Crystal record: Au2CuSbSe4 (I-42m)

This crystal was derived from Ag2CuSbSe4 (I-42m) by replacing Ag by Au.

r2SCAN: meta-GGA DFT (our DFT code), gave the structure
HSE06: hybrid DFT (our DFT code), relaxed for itself
PBEsol: plane-wave DFT (our DFT code), relaxed for itself
PET-MAD-S 1.6: machine-learned potential, relaxed for itself

Computing times, on virtual CPUs of a shared AMD EPYC server
Method | k-points | One run
r2SCAN (our DFT code) | 9×9×9 | 2.9 min on 1 CPU
PBEsol (our DFT code) | 9×9×9 | 1.7 min on 1 CPU
r2SCAN+D4 (our DFT code) | 9×9×9 | 1.7 min on 1 CPU
HSE06 (our DFT code) | 7×7×7 | 1.8 min on 12 CPUs
PET-MAD-S 1.6 | n/a | under 1 s on 1 CPU
One run is the wall time to compute the 8-atom cell from scratch, at fixed geometry with those k-points, plus any analysis of its bands, orbitals and charges, which differs between methods.

HSE06 tends to make a metal's bands too wide and its moments too large, so a GGA is often nearer to measurement. The density of states is a broadened average over interpolated bands, and can be 20% or more from the value at the Fermi level itself.

Tetragonal, I-42m (No. 121), with a = 5.821 Å, c = 12.029 Å
Cu 2a (0, 0, 0)
Se 8i (0.269, 0.269, 0.3784)
Au 4d (0, 1/2, 1/4)
Sb 2b (0, 0, 1/2)

At 0 K, r2SCAN finds no imaginary vibration at the zone centre, though PET-MAD-S 1.6 finds a vibration that is very soft or unstable.

Property | Method and value
Formation energy (eV/atom) | r2SCAN gives −0.045, HSE06 gives −0.074, PBEsol gives −0.002, PET-MAD-S 1.6 gives −0.023
Volume per atom (Å³) | r2SCAN gives 25.47, HSE06 gives 25.62, PBEsol gives 24.89, PET-MAD-S 1.6 gives 25.38
Bulk modulus (GPa) | PBEsol gives 68, PET-MAD-S 1.6 gives 62
Density of states within 0.4 eV of E_F (states/eV per atom) | r2SCAN gives 0.45, HSE06 gives 0.12, PBEsol gives 0.49
Shear modulus (GPa) | PBEsol gives 12, PET-MAD-S 1.6 gives 9
Debye temperature from elasticity (K) | PBEsol gives 145, PET-MAD-S 1.6 gives 127

It has no band gap in r2SCAN, and the states at the Fermi level are mainly Se p. It has none in HSE06 either. Local-orbital vdW-DF2 in the program SIESTA disagrees on the volume per atom, giving 29.46 Å³.